Relaxed structures: Ba3Sr5Ti8O24

Biaxial strain was applied to Ba3Sr5Ti8O24 in the (110) plane. Positive strain is tensile. The atoms and the rest of the lattice relaxed, so that the only stress is the imposed one.

Ba3Sr5Ti8O24 (P4/mmm), relaxed in r2SCAN (VASP):
{"group": "P4/mmm", "cell": {"a": 7.891, "c": 7.889}, "sites": [["Ba", "1a", 0, 0, 0], ["Ba", "2f", 0, 0.5, 0], ["O", "4j", 0.2532, 0.2532, 0], ["O", "4k", 0.2513, 0.2513, 0.5], ["O", "8s", 0, 0.2509, 0.257], ["O", "8t", 0.2526, 0.5, 0.2551], ["Sr", "1b", 0, 0, 0.5], ["Sr", "1c", 0.5, 0.5, 0], ["Sr", "1d", 0.5, 0.5, 0.5], ["Sr", "2e", 0, 0.5, 0.5], ["Ti", "8r", 0.2512, 0.2512, 0.2535]]}

Ba3Sr5Ti8O24 (P4/mmm), relaxed in PBEsol (VASP):
{"group": "P4/mmm", "cell": {"a": 7.85, "c": 7.848}, "sites": [["Ba", "1a", 0, 0, 0], ["Ba", "2f", 0, 0.5, 0], ["O", "4j", 0.253, 0.253, 0], ["O", "4k", 0.2513, 0.2513, 0.5], ["O", "8s", 0, 0.2509, 0.2566], ["O", "8t", 0.2525, 0.5, 0.2547], ["Sr", "1b", 0, 0, 0.5], ["Sr", "1c", 0.5, 0.5, 0], ["Sr", "1d", 0.5, 0.5, 0.5], ["Sr", "2e", 0, 0.5, 0.5], ["Ti", "8r", 0.2511, 0.2511, 0.2533]]}

Ba3Sr5Ti8O24 (P4/mmm), -1.5% biaxial strain in the (110) plane, relaxed in r2SCAN (VASP):
{"group": "Cmmm", "cell": {"a": 10.992, "b": 11.262, "c": 7.771}, "sites": [["Ba", "2a", 0, 0, 0], ["Ba", "4e", 0.25, 0.25, 0], ["O", "4g", 0.2473, 0.5, 0], ["O", "4h", 0.2489, 0.5, 0.5], ["O", "4i", 0, 0.2527, 0], ["O", "4j", 0, 0.2525, 0.5], ["O", "16r", 0.1238, 0.3767, 0.2545], ["O", "16r", 0.1252, 0.1258, 0.2576], ["Sr", "2b", 0, 0.5, 0], ["Sr", "2c", 0, 0.5, 0.5], ["Sr", "2d", 0, 0, 0.5], ["Sr", "4f", 0.25, 0.25, 0.5], ["Ti", "8n", 0, 0.2502, 0.2533], ["Ti", "8o", 0.2478, 0.5, 0.2532]]}

Ba3Sr5Ti8O24 (P4/mmm), -1.5% biaxial strain in the (110) plane, relaxed in PBEsol (VASP):
{"group": "Cmmm", "cell": {"a": 10.935, "b": 11.208, "c": 7.73}, "sites": [["Ba", "2a", 0, 0, 0], ["Ba", "4e", 0.25, 0.25, 0], ["O", "4g", 0.2476, 0.5, 0], ["O", "4h", 0.2488, 0.5, 0.5], ["O", "4i", 0, 0.2523, 0], ["O", "4j", 0, 0.2526, 0.5], ["O", "16r", 0.1238, 0.3765, 0.254], ["O", "16r", 0.1253, 0.1257, 0.2573], ["Sr", "2b", 0, 0.5, 0], ["Sr", "2c", 0, 0.5, 0.5], ["Sr", "2d", 0, 0, 0.5], ["Sr", "4f", 0.25, 0.25, 0.5], ["Ti", "8n", 0, 0.25, 0.253], ["Ti", "8o", 0.2477, 0.5, 0.253]]}

Ba3Sr5Ti8O24 (P4/mmm), +1.5% biaxial strain in the (110) plane, relaxed in r2SCAN (VASP):
{"group": "Cmmm", "cell": {"a": 11.072, "b": 11.327, "c": 8.008}, "sites": [["Ba", "2a", 0, 0, 0], ["Ba", "4e", 0.25, 0.25, 0], ["O", "4g", 0.2471, 0.5, 0], ["O", "4h", 0.2492, 0, 0.5], ["O", "4i", 0, 0.2544, 0], ["O", "4j", 0, 0.2528, 0.5], ["O", "16r", 0.1245, 0.1267, 0.2568], ["O", "16r", 0.1245, 0.3773, 0.2556], ["Sr", "2b", 0, 0.5, 0], ["Sr", "2c", 0, 0.5, 0.5], ["Sr", "2d", 0, 0, 0.5], ["Sr", "4f", 0.25, 0.25, 0.5], ["Ti", "8n", 0, 0.248, 0.2541], ["Ti", "8o", 0.2455, 0.5, 0.2539]]}

Ba3Sr5Ti8O24 (P4/mmm), +1.5% biaxial strain in the (110) plane, relaxed in PBEsol (VASP):
{"group": "Cmmm", "cell": {"a": 11.007, "b": 11.268, "c": 7.966}, "sites": [["Ba", "2a", 0, 0, 0], ["Ba", "4e", 0.25, 0.25, 0], ["O", "4g", 0.2471, 0.5, 0], ["O", "4h", 0.2494, 0, 0.5], ["O", "4i", 0, 0.2539, 0], ["O", "4j", 0, 0.2522, 0.5], ["O", "16r", 0.1243, 0.3768, 0.2552], ["O", "16r", 0.1248, 0.1263, 0.2561], ["Sr", "2b", 0, 0.5, 0], ["Sr", "2c", 0, 0.5, 0.5], ["Sr", "2d", 0, 0, 0.5], ["Sr", "4f", 0.25, 0.25, 0.5], ["Ti", "8n", 0, 0.248, 0.2537], ["Ti", "8o", 0.2458, 0.5, 0.2535]]}

Ba3Sr5Ti8O24 (P4/mmm), +3% biaxial strain in the (110) plane, relaxed in r2SCAN (VASP):
{"group": "Cmmm", "cell": {"a": 11.011, "b": 11.494, "c": 8.127}, "sites": [["Ba", "2a", 0, 0, 0], ["Ba", "4e", 0.25, 0.25, 0], ["O", "4g", 0.2472, 0.5, 0], ["O", "4h", 0.248, 0, 0.5], ["O", "4i", 0, 0.2546, 0], ["O", "4j", 0, 0.2537, 0.5], ["O", "16r", 0.1239, 0.1281, 0.257], ["O", "16r", 0.1251, 0.3785, 0.256], ["Sr", "2b", 0, 0.5, 0], ["Sr", "2c", 0, 0.5, 0.5], ["Sr", "2d", 0, 0, 0.5], ["Sr", "4f", 0.25, 0.25, 0.5], ["Ti", "8n", 0, 0.2446, 0.2548], ["Ti", "8o", 0.2417, 0.5, 0.2544]]}

Ba3Sr5Ti8O24 (P4/mmm), +3% biaxial strain in the (110) plane, other dimensions held, relaxed in r2SCAN (VASP):
{"group": "Cmmm", "cell": {"a": 11.16, "b": 11.494, "c": 8.127}, "sites": [["Ba", "2a", 0, 0, 0], ["Ba", "4e", 0.25, 0.25, 0], ["O", "4g", 0.2484, 0.5, 0], ["O", "4h", 0.247, 0, 0.5], ["O", "4i", 0, 0.2554, 0], ["O", "4j", 0, 0.255, 0.5], ["O", "16r", 0.1229, 0.1291, 0.2571], ["O", "16r", 0.1259, 0.3793, 0.2558], ["Sr", "2b", 0, 0.5, 0], ["Sr", "2c", 0, 0.5, 0.5], ["Sr", "2d", 0, 0, 0.5], ["Sr", "4f", 0.25, 0.25, 0.5], ["Ti", "8n", 0, 0.2425, 0.2546], ["Ti", "8o", 0.2395, 0.5, 0.2542]]}

Ba3Sr5Ti8O24 (P4/mmm), +3% biaxial strain in the (110) plane, other dimensions held, relaxed in PBEsol (VASP):
{"group": "Cmmm", "cell": {"a": 11.101, "b": 11.434, "c": 8.084}, "sites": [["Ba", "2a", 0, 0, 0], ["Ba", "4e", 0.25, 0.25, 0], ["O", "4g", 0.2484, 0.5, 0], ["O", "4h", 0.247, 0, 0.5], ["O", "4i", 0, 0.2551, 0], ["O", "4j", 0, 0.2543, 0.5], ["O", "16r", 0.1234, 0.1284, 0.256], ["O", "16r", 0.1256, 0.3787, 0.2554], ["Sr", "2b", 0, 0.5, 0], ["Sr", "2c", 0, 0.5, 0.5], ["Sr", "2d", 0, 0, 0.5], ["Sr", "4f", 0.25, 0.25, 0.5], ["Ti", "8n", 0, 0.2428, 0.2541], ["Ti", "8o", 0.2402, 0.5, 0.2537]]}
